Crystal record: LiMnGaF6 (P321)

The starting structure is Materials Project mp-504460.

Method
VASP relaxed the atoms and the lattice in PBE+U, with PBE PAW potentials (Li_sv, F, Mn_pv, Ga_d), a 520 eV cutoff, Gaussian smearing of 0.05 eV, U = 3.9 eV on Mn d and 3×3×5 k-points along the computed cell's own vectors. r2SCAN was run once at that geometry, with no U, from the same starting spins. The spins are collinear and spin–orbit coupling is left out, so no moment has an orbital part. An atom's moment is the part within a sphere round it, so the atoms' moments needn't add up to the cell's. In a test, such moments on V to Ni lay typically 0.2 to 0.4 μB from measured ordered moments. In a test, a search of spin orders like the one below ended with antiparallel spins for three in four known antiferromagnets, and with parallel ones for seven in eight ferromagnets.

Computing times, on virtual CPUs of a shared Intel Xeon server
Method | k-points | Work | Runs | Total CPU time
PBE+U (VASP) | 3×3×5 | 1 cell of 27 atoms, relaxed | 3 | 1.9 h
r2SCAN (VASP) | 3×3×5 | 1 cell of 27 atoms, fixed geometry | 1 | 84 min
A total includes any relaxation, mostly from another method's geometry, and further runs for band edges, spin states, other properties or references, whose cells and meshes can differ.

The PBE+U formation energy is against the pure elements, each relaxed by the same method but with no U on Mn. It includes the fitted corrections of Wang et al. (2021) that the Materials Project uses: −0.462 eV for each F and −1.668 eV for each Mn. In a test on known compounds, such values lay typically 0.05 eV per atom from measured enthalpies, and over 0.18 in one case of ten. It doesn't show whether the crystal is stable against other compounds.

Results
Net spin moment of the 27-atom cell: PBE+U gives 15.00 μB, r2SCAN gives 15.00 μB
Formation energy: PBE+U gives −3.039 eV/atom
Volume: PBE+U gives 11.91 Å³ per atom

In PBE+U the state given has parallel spins, and a gap at the computed k-points. Its spins started with sizes of 5 μB on Mn. The crystal was first relaxed from a start with parallel spins, and one other pattern of signs was then tried at that geometry. The first state is the one given. The other had antiparallel spins that don't cancel, with a net moment of 5.00 μB for this cell, and lay within 1 meV per atom of Mn of it, above or below. So small a difference leaves the true order open. The relaxation kept the symmetry of the atoms and their starting spins. Any distortions of under 0.02 Å were then averaged out.

Structure
The crystal is trigonal (P321). Its 27-atom cell in fractional coordinates:
a, b, c = 8.787, 8.787, 4.81 Å; α, β, γ = 90°, 90°, 120°
Li 0.2941 0 0.5
Li 0 0.2941 0.5
Li 0.7059 0.7059 0.5
F 0.0987 0.888 0.7775
F 0.112 0.2107 0.7775
F 0.7893 0.9013 0.7775
F 0.2107 0.112 0.2225
F 0.9013 0.7893 0.2225
F 0.888 0.0987 0.2225
F 0.4568 0.5818 0.7292
F 0.4182 0.875 0.7292
F 0.125 0.5432 0.7292
F 0.875 0.4182 0.2708
F 0.5432 0.125 0.2708
F 0.5818 0.4568 0.2708
F 0.222 0.7664 0.2825
F 0.2336 0.4556 0.2825
F 0.5444 0.778 0.2825
F 0.4556 0.2336 0.7175
F 0.778 0.5444 0.7175
F 0.7664 0.222 0.7175
Mn 0.637 0 0
Mn 0 0.637 0
Mn 0.363 0.363 0
Ga 0 0 0
Ga 0.3333 0.6667 0.5036
Ga 0.6667 0.3333 0.4964

Spin moments in μB, in the same order of atoms:
PBE+U: 0.00 0.00 0.00 0.02 0.02 0.02 0.02 0.02 0.02 0.02 0.02 0.02 0.02 0.02 0.02 0.02 0.02 0.02 0.02 0.02 0.02 4.69 4.69 4.69 0.00 0.01 0.01
r2SCAN: 0.00 0.00 0.00 0.02 0.02 0.02 0.02 0.02 0.02 0.02 0.02 0.02 0.02 0.02 0.02 0.02 0.02 0.02 0.02 0.02 0.02 4.64 4.64 4.64 0.00 0.02 0.02

Experiment
The measured lattice constant a is 8.638 Å (Viebahn, 1975), while PBE+U gives 8.787 Å. The measured lattice constant c is 4.738 Å (Viebahn, 1975), while PBE+U gives 4.810 Å.